Trigonal NaLuAs2O6 from first principles

NaLuAs2O6 was built from NaScBi2O6 (R3) by replacing Sc by Lu, then replacing Bi by As.

The geometry is from r2SCAN (500 eV cutoff) under symmetry constraints. Single-point runs followed with the hybrid HSE06. Values from PBEsol and the machine-learned potential SevenNet-l3i5 follow a separate relaxation.

Computing times, on virtual CPUs of a shared AMD EPYC server
Method | k-points | One run
r2SCAN | 5×5×5 | 45 s on 1 CPU
PBEsol | 5×5×5 | 28 s on 1 CPU
r2SCAN+D3(BJ)-ATM | 5×5×5 | 27 s on 1 CPU
HISS | 3×3×3 | 56 s on 1 CPU
HSE06 | 3×3×3 | 46 s on 1 CPU
SevenNet-l3i5 | n/a | under 1 s on 1 CPU
One run is the wall time to compute the 10-atom cell from scratch, at fixed geometry with those k-points, plus any analysis of its bands, orbitals and charges, which differs between methods.

A machine-learned potential finds that this structure, once disturbed, distorts and gains at least 76 meV per atom.

The crystal is trigonal, R3 (No. 146, hexagonal axes), with a = 5.333 Å, c = 16.357 Å. Its sites are O 9b (0.3340, 0.0493, 0.1268), 9b (0.2679, 0.3118, 0.2643); Na 3a (0, 0, 0.0061); Lu 3a (0, 0, 0.5175); As 3a (0, 0, 0.2238), 3a (0, 0, 0.7484). Na has 6 O at 2.41 to 2.58 Å; Lu has 6 O at 2.18 to 2.24 Å; As has 3 O at 1.69 to 1.82 Å.

Band gap (eV): r2SCAN gives 1.49, HSE06 gives 2.25, PBEsol gives 1.31
Formation energy (eV/atom): r2SCAN gives −1.972, PBEsol gives −1.873, SevenNet-l3i5 gives −1.878
Volume per atom (Å³): r2SCAN gives 13.43, PBEsol gives 13.16, SevenNet-l3i5 gives 13.83
Harmonic-mean electron mass (m_e): r2SCAN gives 0.919, PBEsol gives 0.840
Harmonic-mean hole mass (m_e): r2SCAN gives 1.41, PBEsol gives 1.54
Mean electronic permittivity: r2SCAN gives 4.73, PBEsol gives 5.21

In r2SCAN the gap is indirect; the valence edge is mainly O p; the conduction edge is mainly O p, As p and As s.

At 0 K, r2SCAN finds it unstable, with imaginary vibration at the zone centre (down to 105i cm⁻¹).